Relaxed structures: K3ZnH5

One point defect at a time was put into K3ZnH5: K vacancy (10-fold site); Zn vacancy. The perfect cell has 36 atoms. Its lattice was held, and the atoms relaxed.

A neutral K vacancy (10-fold site) in K3ZnH5 (I4/mcm), 36-atom cell, spin-polarized, relaxed in PBEsol (GPAW):
{"group": "P422", "cell": {"a": 7.347, "c": 10.992}, "sites": [["H", "2g", 0, 0, 0.2298], ["H", "2h", 0.5, 0.5, 0.2531], ["H", "8p", 0.1272, 0.3728, 0.9105], ["H", "8p", 0.1357, 0.3884, 0.5923], ["K", "1a", 0, 0, 0], ["K", "1c", 0.5, 0.5, 0], ["K", "1d", 0.5, 0.5, 0.5], ["K", "8p", 0.1742, 0.3135, 0.2565], ["Zn", "2e", 0, 0.5, 0], ["Zn", "2f", 0, 0.5, 0.5]]}

A neutral Zn vacancy in K3ZnH5 (I4/mcm), 36-atom cell, spin-polarized, relaxed in PBEsol (GPAW):
{"group": "P-42m", "cell": {"a": 7.347, "c": 10.992}, "sites": [["H", "4m", 0, 0.5, 0.2492], ["H", "4n", 0.1269, 0.1269, 0.9116], ["H", "4n", 0.1279, 0.1279, 0.5884], ["H", "4n", 0.3727, 0.3727, 0.0886], ["H", "4n", 0.4586, 0.4586, 0.4], ["K", "2e", 0, 0.5, 0], ["K", "2f", 0, 0.5, 0.5], ["K", "4n", 0.1778, 0.1778, 0.2487], ["K", "4n", 0.317, 0.317, 0.7554], ["Zn", "1a", 0, 0, 0], ["Zn", "1c", 0, 0, 0.5], ["Zn", "1d", 0.5, 0.5, 0]]}
